Crystal record: Sr2PdTeO6 (I4/m)

This crystal was modelled from Sr2NiTeO6 (C2/m) by replacing Ni by Pd.

Method
The geometry is from PBEsol (VASP, 520 eV cutoff) under symmetry constraints. Single-point runs followed with MS2 (GPAW) and all-electron WC (FLEUR). Values from the machine-learned potential PET-OMat-S follow a separate relaxation.

Computing times, on virtual CPUs of a shared server
Method | k-points | One run
PBEsol (VASP) | 8×8×8 | not given
WC (FLEUR) | 8×8×8 | 9.2 min on 8 CPUs
MS2 (GPAW) | 8×8×8 | not given
PET-OMat-S | n/a | under 1 s on 1 CPU
One run is the wall time to compute the 10-atom cell from scratch, at fixed geometry with those k-points, plus any analysis of its bands, orbitals and charges, which differs between methods.

A machine-learned potential finds that this structure, once disturbed, distorts and gains at least 60 meV per atom. Spin-orbit coupling is left out of the properties listed below, though the crystal holds Te. In PBEsol, the conduction edge lies off the points of symmetry and was only roughly located, which at times puts the electron mass 10% or more off.

Structure
The crystal is tetragonal, I4/m (No. 87), with a = 5.391 Å, c = 9.118 Å. Its sites are O 8h (0.327, 0.180, 0), 4e (0, 0, 0.288); Pd 2a (0, 0, 0); Sr 4d (0, 1/2, 1/4); Te 2b (0, 0, 1/2). Sr has 8 O at 2.65 to 2.72 Å; Te has 6 O at 1.94 to 1.96 Å; Pd has 6 O at 2.01 to 2.62 Å.

Properties
Property | Method and value
Band gap (eV) | PBEsol gives 0.91, MS2 gives 1.20, WC gives 0.94
Formation energy (eV/atom) | PBEsol gives −1.844
Volume per atom (Å³) | PBEsol gives 13.25, PET-OMat-S gives 13.79
Harmonic-mean electron mass (m_e) | PBEsol gives 1.317, WC gives 1.482
Harmonic-mean hole mass (m_e) | PBEsol gives 1.27, WC gives 1.26

In PBEsol the gap is indirect; the valence edge is mainly Pd d and O p; the conduction edge is mainly Pd d and O p.

Stability
At 0 K, PET-OMat-S finds it unstable, with imaginary vibration at the zone centre (down to 52i cm⁻¹).